Relaxed structures: CoPtNi2Al4

In CoPtNi2Al4, every Ni atom was replaced by Cu, Ru or Ag. Each began in the structure of CoPtNi2Al4, and the atoms and the lattice relaxed within its symmetry.

CoPtNi2Al4 (P4mm), spin-polarized, relaxed in PBEsol (VASP):
{"group": "P4mm", "cell": {"a": 2.882, "c": 11.823}, "sites": [["Al", "1a", 0, 0, 0.1448], ["Al", "1a", 0, 0, 0.3779], ["Al", "1a", 0, 0, 0.6192], ["Al", "1a", 0, 0, 0.8586], ["Co", "1b", 0.5, 0.5, 0.2602], ["Ni", "1b", 0.5, 0.5, 0.4982], ["Ni", "1b", 0.5, 0.5, 0.7385], ["Pt", "1b", 0.5, 0.5, 0.0027]]}

CoPtCu2Al4 (P4mm), spin-polarized, relaxed in r2SCAN (our DFT code) (doubtful: it relaxed to a cell whose proportions differ from the given one's by over 8%):
{"group": "P4mm", "cell": {"a": 2.994, "c": 11.563}, "sites": [["Al", "1a", 0, 0, 0.1398], ["Al", "1a", 0, 0, 0.369], ["Al", "1a", 0, 0, 0.6212], ["Al", "1a", 0, 0, 0.8712], ["Co", "1b", 0.5, 0.5, 0.2564], ["Cu", "1b", 0.5, 0.5, 0.4973], ["Cu", "1b", 0.5, 0.5, 0.7441], ["Pt", "1b", 0.5, 0.5, 0.0011]]}

CoPtRu2Al4 (P4mm), relaxed in r2SCAN (our DFT code):
{"group": "P4mm", "cell": {"a": 2.985, "c": 11.717}, "sites": [["Al", "1a", 0, 0, 0.1393], ["Al", "1a", 0, 0, 0.3738], ["Al", "1a", 0, 0, 0.6214], ["Al", "1a", 0, 0, 0.8658], ["Co", "1b", 0.5, 0.5, 0.249], ["Pt", "1b", 0.5, 0.5, 0.0067], ["Ru", "1b", 0.5, 0.5, 0.4936], ["Ru", "1b", 0.5, 0.5, 0.7505]]}

CoPtAg2Al4 (P4mm), spin-polarized, relaxed in r2SCAN (our DFT code):
{"group": "P4mm", "cell": {"a": 2.949, "c": 13.401}, "sites": [["Ag", "1b", 0.5, 0.5, 0.4804], ["Ag", "1b", 0.5, 0.5, 0.7557], ["Al", "1a", 0, 0, 0.1412], ["Al", "1a", 0, 0, 0.3413], ["Al", "1a", 0, 0, 0.6183], ["Al", "1a", 0, 0, 0.8996], ["Co", "1b", 0.5, 0.5, 0.245], ["Pt", "1b", 0.5, 0.5, 0.0185]]}

CoPtRu2Al4 (P4mm), held on the lattice of CoPtNi2Al4, relaxed in PBEsol (VASP):
{"group": "P4mm", "cell": {"a": 2.882, "c": 11.822}, "sites": [["Al", "1a", 0, 0, 0.1418], ["Al", "1a", 0, 0, 0.3707], ["Al", "1a", 0, 0, 0.6209], ["Al", "1a", 0, 0, 0.8673], ["Co", "1b", 0.5, 0.5, 0.2498], ["Pt", "1b", 0.5, 0.5, 0.0065], ["Ru", "1b", 0.5, 0.5, 0.4935], ["Ru", "1b", 0.5, 0.5, 0.7495]]}

CoPtRu2Al4 (P4mm), held on the lattice of CoPtNi2Al4, relaxed in r2SCAN (our DFT code):
{"group": "P4mm", "cell": {"a": 2.893, "c": 11.791}, "sites": [["Al", "1a", 0, 0, 0.1412], ["Al", "1a", 0, 0, 0.3718], ["Al", "1a", 0, 0, 0.621], ["Al", "1a", 0, 0, 0.8666], ["Co", "1b", 0.5, 0.5, 0.2496], ["Pt", "1b", 0.5, 0.5, 0.0066], ["Ru", "1b", 0.5, 0.5, 0.4936], ["Ru", "1b", 0.5, 0.5, 0.7497]]}
